In4BP3Sb2 (Cm)

This crystal was built from In4GaP3Sb2 (Cm; itself made from InP by substitution) by replacing Ga by B.

How was it computed?
The geometry is from PBEsol (420 eV cutoff) under symmetry constraints. Values from the machine-learned potential PET-OMat-S+D3(BJ) follow a separate relaxation.

Computing times, on virtual CPUs of a shared Intel Xeon (Granite Rapids) server
Method | k-points | One run
PBEsol | 6×4×6 | 3.2 min on 1 CPU
PET-OMat-S+D3(BJ) | n/a | under 1 s on 1 CPU
One run is the wall time to compute the 10-atom cell from scratch, at fixed geometry with those k-points, plus any analysis of its bands, orbitals and charges, which differs between methods.

A machine-learned potential finds that this structure, once disturbed, distorts and gains at least 43 meV per atom. The formation energy's elemental references include orthorhombic P.

Where are the atoms?
data_In4BP3Sb2
_symmetry_space_group_name_H-M 'Cm'
_symmetry_Int_Tables_number 8
_cell_length_a 21.884
_cell_length_b 4.046
_cell_length_c 5.851
_cell_angle_alpha 90
_cell_angle_beta 105.51
_cell_angle_gamma 90
loop_
_atom_site_label
_atom_site_fract_x
_atom_site_fract_y
_atom_site_fract_z
P1 0.3183 0 0.1001
P2 0.7096 0 0.4912
P3 0.8895 0 0.5552
B1 0.3891 0 0.39
In1 0.9796 0 0.9306
In2 0.2182 0 0.2438
In3 0.6012 0 0.5674
In4 0.8126 0 0.8256
Sb1 0.4788 0 0.256
Sb2 0.1032 0 0.89

B has 3 P at 1.97 to 2.24 and 1 Sb at 2.30 Å.

What does the calculation predict?
Property | Method and value
Formation energy (eV/atom) | PBEsol gives 0.051, PET-OMat-S+D3(BJ) gives 0.071
Volume per atom (Å³) | PBEsol gives 24.96, PET-OMat-S+D3(BJ) gives 25.08
Highest TO phonon at Γ (cm⁻¹) | PBEsol gives 633, PET-OMat-S+D3(BJ) gives 647

It has no band gap in PBEsol.

What is known of its stability?
At 0 K, PBEsol finds it unstable, with imaginary vibration at the zone centre (down to 117i cm⁻¹). In PBEsol it is unstable against its elements.